Relaxed structures: Pd4Au5

Films of Pd4Au5 were cut with (100) or (110) faces. Each has the bulk's composition, and bare surfaces. Indices refer to the conventional cell of the ordered crystal (I4/mmm). On the cubic axes of the simpler crystal in which Pd and Au aren't told apart, (100) is of the type {110} and (110) is of the type {100}. The in-plane lattice was held at the bulk's, and all atoms relaxed.

Pd4Au5 (I4/mmm), relaxed in r2SCAN+D3(BJ)-ATM:
{"group": "I4/mmm", "cell": {"a": 8.559, "c": 3.974}, "sites": [["Au", "2a", 0, 0, 0], ["Au", "8i", 0, 0.3297, 0], ["Pd", "8h", 0.1668, 0.1668, 0.5]]}

The (100) surface of Pd4Au5 (I4/mmm), 8.5 Å film, relaxed in r2SCAN+D3(BJ)-ATM:
18
Lattice="3.9738 0 0 0 8.5589 0 0 0 20.1416" pbc="T T F"
Au 0 0 6.529
Pd 0 2.827 6.584
Pd 0 5.732 6.584
Au 1.987 4.279 7.823
Au 1.987 1.443 7.906
Au 1.987 7.116 7.906
Pd 0 2.853 9.341
Pd 0 5.706 9.341
Au 0 0 9.435
Au 1.987 4.279 10.707
Pd 1.987 1.426 10.8
Pd 1.987 7.133 10.8
Au 0 2.836 12.235
Au 0 5.723 12.235
Au 0 0 12.319
Pd 1.987 1.452 13.558
Au 1.987 4.279 13.612
Pd 1.987 7.106 13.558

The (110) surface of Pd4Au5 (I4/mmm), 12.0 Å film, relaxed in r2SCAN:
18
Lattice="6.3886 0.0012 0 -1.2433 3.7856 0 0 0 23.0203" pbc="T T F"
Pd 0 0 6.507
Au 3.843 1.262 6.479
Au 1.303 2.525 6.479
Pd 1.925 0.632 8.48
Au -0.622 1.893 8.469
Pd 3.22 3.155 8.48
Pd 0 0 10.499
Au 3.868 1.27 10.48
Au 1.277 2.516 10.48
Au 1.899 0.624 12.54
Pd -0.622 1.893 12.521
Au 3.247 3.163 12.54
Pd 3.842 1.262 14.541
Pd 1.303 2.525 14.541
Au 0 0 14.551
Au 1.924 0.632 16.541
Pd -0.622 1.893 16.513
Au 3.221 3.155 16.541

The (110) surface of Pd4Au5 (I4/mmm), 12.0 Å film, relaxed in PBEsol:
18
Lattice="6.3271 0 0 -1.2321 3.7514 0 0 0 23.0203" pbc="T T F"
Au 3.806 1.25 6.524
Au 1.289 2.501 6.524
Pd 0 0 6.561
Pd 1.907 0.626 8.505
Au -0.616 1.876 8.502
Pd 3.188 3.125 8.505
Pd 0 0 10.51
Au 3.828 1.257 10.491
Au 1.268 2.494 10.491
Au 1.884 0.619 12.529
Pd -0.616 1.876 12.51
Au 3.211 3.133 12.529
Au 0 0 14.519
Pd 3.804 1.249 14.515
Pd 1.291 2.502 14.515
Au 1.905 0.626 16.497
Pd -0.616 1.876 16.459
Au 3.19 3.126 16.497

The (110) surface of Pd4Au5 (I4/mmm), 12.0 Å film, relaxed in r2SCAN+D3(BJ)-ATM:
18
Lattice="6.3698 0.0007 0 -1.24 3.7754 0 0 0 23.0203" pbc="T T F"
Pd 0 0 6.516
Au 3.832 1.259 6.488
Au 1.298 2.518 6.488
Pd 1.919 0.63 8.488
Au -0.62 1.888 8.478
Pd 3.21 3.146 8.488
Pd 0 0 10.502
Au 3.856 1.267 10.483
Au 1.274 2.51 10.483
Au 1.894 0.622 12.537
Pd -0.62 1.888 12.518
Au 3.236 3.154 12.537
Au 0 0 14.542
Pd 3.83 1.258 14.532
Pd 1.299 2.518 14.532
Au 1.918 0.63 16.533
Pd -0.62 1.888 16.504
Au 3.212 3.146 16.533
